Relaxed structures: In2Bi2Se5

In In2Bi2Se5, every Se atom was replaced by S or Te. Each began in the structure of In2Bi2Se5, and the atoms and the lattice relaxed within its symmetry.

In2Bi2Se5 (P-3m1), relaxed in LDA (GPAW):
{"group": "P-3m1", "cell": {"a": 4.098, "c": 15.778}, "sites": [["Bi", "2c", 0, 0, 0.3283], ["In", "2d", "1/3", "2/3", 0.1031], ["Se", "1a", 0, 0, 0], ["Se", "2d", "1/3", "2/3", 0.4268], ["Se", "2d", "1/3", "2/3", 0.795]]}

In2Bi2Se5 (P-3m1), relaxed in r2SCAN+D4 (our DFT code):
{"group": "P-3m1", "cell": {"a": 4.156, "c": 16.432}, "sites": [["Bi", "2c", 0, 0, 0.3213], ["In", "2d", "1/3", "2/3", 0.1006], ["Se", "1a", 0, 0, 0], ["Se", "2d", "1/3", "2/3", 0.4143], ["Se", "2d", "1/3", "2/3", 0.7998]]}

In2Bi2Se5 (P-3m1), relaxed in SCAN+rVV10 (VASP):
{"group": "P-3m1", "cell": {"a": 4.158, "c": 16.341}, "sites": [["Bi", "2c", 0, 0, 0.3222], ["In", "2d", "1/3", "2/3", 0.1006], ["Se", "1a", 0, 0, 0], ["Se", "2d", "1/3", "2/3", 0.4163], ["Se", "2d", "1/3", "2/3", 0.7997]]}

In2Bi2Se5 (P-3m1), relaxed in vdW-DF-C09 (SIESTA):
{"group": "P-3m1", "cell": {"a": 4.178, "c": 16.139}, "sites": [["Bi", "2c", 0, 0, 0.3271], ["In", "2d", "1/3", "2/3", 0.1029], ["Se", "1a", 0, 0, 0], ["Se", "2d", "1/3", "2/3", 0.4243], ["Se", "2d", "1/3", "2/3", 0.7949]]}

In2Bi2S5 (P-3m1), unstable to distortion according to a learned potential, relaxed in rVV10 (our DFT code):
{"group": "P-3m1", "cell": {"a": 4.094, "c": 15.741}, "sites": [["Bi", "2c", 0, 0, 0.3275], ["In", "2d", "1/3", "2/3", 0.1028], ["S", "1a", 0, 0, 0], ["S", "2d", "1/3", "2/3", 0.4182], ["S", "2d", "1/3", "2/3", 0.7954]]}

In2Bi2S5 (P-3m1), unstable to distortion according to a learned potential, relaxed in r2SCAN+D4 (our DFT code):
{"group": "P-3m1", "cell": {"a": 4.019, "c": 15.743}, "sites": [["Bi", "2c", 0, 0, 0.3211], ["In", "2d", "1/3", "2/3", 0.1002], ["S", "1a", 0, 0, 0], ["S", "2d", "1/3", "2/3", 0.4104], ["S", "2d", "1/3", "2/3", 0.8012]]}

In2Bi2S5 (P-3m1), unstable to distortion according to a learned potential, relaxed in SCAN+rVV10 (VASP):
{"group": "P-3m1", "cell": {"a": 4.01, "c": 15.696}, "sites": [["Bi", "2c", 0, 0, 0.3224], ["In", "2d", "1/3", "2/3", 0.101], ["S", "1a", 0, 0, 0], ["S", "2d", "1/3", "2/3", 0.4129], ["S", "2d", "1/3", "2/3", 0.8009]]}

In2Bi2S5 (P-3m1), unstable to distortion according to a learned potential, relaxed in HSE06+D3(BJ) (VASP):
{"group": "P-3m1", "cell": {"a": 3.97, "c": 15.249}, "sites": [["Bi", "2c", 0, 0, 0.3263], ["In", "2d", "1/3", "2/3", 0.1019], ["S", "1a", 0, 0, 0], ["S", "2d", "1/3", "2/3", 0.4179], ["S", "2d", "1/3", "2/3", 0.7979]]}

In2Bi2S5 (P-3m1), unstable to distortion according to a learned potential, relaxed in vdW-DF-C09 (SIESTA):
{"group": "P-3m1", "cell": {"a": 4.034, "c": 15.385}, "sites": [["Bi", "2c", 0, 0, 0.3278], ["In", "2d", "1/3", "2/3", 0.1027], ["S", "1a", 0, 0, 0], ["S", "2d", "1/3", "2/3", 0.4225], ["S", "2d", "1/3", "2/3", 0.7956]]}

In2Bi2Te5 (P-3m1), relaxed in rVV10 (our DFT code):
{"group": "P-3m1", "cell": {"a": 4.505, "c": 17.517}, "sites": [["Bi", "2c", 0, 0, 0.3262], ["In", "2d", "1/3", "2/3", 0.103], ["Te", "1a", 0, 0, 0], ["Te", "2d", "1/3", "2/3", 0.4249], ["Te", "2d", "1/3", "2/3", 0.7925]]}

In2Bi2Te5 (P-3m1), relaxed in LDA (GPAW):
{"group": "P-3m1", "cell": {"a": 4.328, "c": 16.869}, "sites": [["Bi", "2c", 0, 0, 0.3265], ["In", "2d", "1/3", "2/3", 0.103], ["Te", "1a", 0, 0, 0], ["Te", "2d", "1/3", "2/3", 0.4289], ["Te", "2d", "1/3", "2/3", 0.7939]]}

In2Bi2Te5 (P-3m1), relaxed in r2SCAN+D4 (our DFT code):
{"group": "P-3m1", "cell": {"a": 4.402, "c": 17.576}, "sites": [["Bi", "2c", 0, 0, 0.3201], ["In", "2d", "1/3", "2/3", 0.1005], ["Te", "1a", 0, 0, 0], ["Te", "2d", "1/3", "2/3", 0.4169], ["Te", "2d", "1/3", "2/3", 0.7981]]}

In2Bi2Te5 (P-3m1), relaxed in SCAN+rVV10 (VASP):
{"group": "P-3m1", "cell": {"a": 4.392, "c": 17.168}, "sites": [["Bi", "2c", 0, 0, 0.3255], ["In", "2d", "1/3", "2/3", 0.1029], ["Te", "1a", 0, 0, 0], ["Te", "2d", "1/3", "2/3", 0.426], ["Te", "2d", "1/3", "2/3", 0.7943]]}

In2Bi2Te5 (P-3m1), relaxed in HSE06+D3(BJ) (VASP):
{"group": "P-3m1", "cell": {"a": 4.3, "c": 17.05}, "sites": [["Bi", "2c", 0, 0, 0.3262], ["In", "2d", "1/3", "2/3", 0.1028], ["Te", "1a", 0, 0, 0], ["Te", "2d", "1/3", "2/3", 0.4271], ["Te", "2d", "1/3", "2/3", 0.794]]}

In2Bi2Te5 (P-3m1), relaxed in vdW-DF-C09 (SIESTA):
{"group": "P-3m1", "cell": {"a": 4.406, "c": 17.282}, "sites": [["Bi", "2c", 0, 0, 0.3253], ["In", "2d", "1/3", "2/3", 0.1027], ["Te", "1a", 0, 0, 0], ["Te", "2d", "1/3", "2/3", 0.4265], ["Te", "2d", "1/3", "2/3", 0.7937]]}

In2Bi2S5 (P-3m1), held on the lattice of In2Bi2Se5, relaxed in r2SCAN+D3(BJ) (our DFT code):
{"group": "P-3m1", "cell": {"a": 4.159, "c": 16.254}, "sites": [["Bi", "2c", 0, 0, 0.3033], ["In", "2d", "1/3", "2/3", 0.0943], ["S", "1a", 0, 0, 0], ["S", "2d", "1/3", "2/3", 0.3852], ["S", "2d", "1/3", "2/3", 0.8125]]}

In2Bi2S5 (P-3m1), held on the lattice of In2Bi2Se5, relaxed in rVV10 (our DFT code):
{"group": "P-3m1", "cell": {"a": 4.257, "c": 16.292}, "sites": [["Bi", "2c", 0, 0, 0.3117], ["In", "2d", "1/3", "2/3", 0.0977], ["S", "1a", 0, 0, 0], ["S", "2d", "1/3", "2/3", 0.3944], ["S", "2d", "1/3", "2/3", 0.8053]]}

In2Bi2S5 (P-3m1), held on the lattice of In2Bi2Se5, relaxed in r2SCAN+D4 (our DFT code):
{"group": "P-3m1", "cell": {"a": 4.165, "c": 16.338}, "sites": [["Bi", "2c", 0, 0, 0.3015], ["In", "2d", "1/3", "2/3", 0.0937], ["S", "1a", 0, 0, 0], ["S", "2d", "1/3", "2/3", 0.3826], ["S", "2d", "1/3", "2/3", 0.8137]]}

In2Bi2S5 (P-3m1), held on the lattice of In2Bi2Se5, relaxed in SCAN+rVV10 (VASP):
{"group": "P-3m1", "cell": {"a": 4.169, "c": 16.146}, "sites": [["Bi", "2c", 0, 0, 0.3037], ["In", "2d", "1/3", "2/3", 0.094], ["S", "1a", 0, 0, 0], ["S", "2d", "1/3", "2/3", 0.3856], ["S", "2d", "1/3", "2/3", 0.8129]]}

In2Bi2S5 (P-3m1), held on the lattice of In2Bi2Se5, relaxed in HSE06+D3(BJ) (VASP):
{"group": "P-3m1", "cell": {"a": 4.092, "c": 15.919}, "sites": [["Bi", "2c", 0, 0, 0.3102], ["In", "2d", "1/3", "2/3", 0.0966], ["S", "1a", 0, 0, 0], ["S", "2d", "1/3", "2/3", 0.3946], ["S", "2d", "1/3", "2/3", 0.8079]]}

In2Bi2S5 (P-3m1), held on the lattice of In2Bi2Se5, relaxed in vdW-DF-C09 (SIESTA):
{"group": "P-3m1", "cell": {"a": 4.192, "c": 15.995}, "sites": [["Bi", "2c", 0, 0, 0.3084], ["In", "2d", "1/3", "2/3", 0.0965], ["S", "1a", 0, 0, 0], ["S", "2d", "1/3", "2/3", 0.3941], ["S", "2d", "1/3", "2/3", 0.808]]}
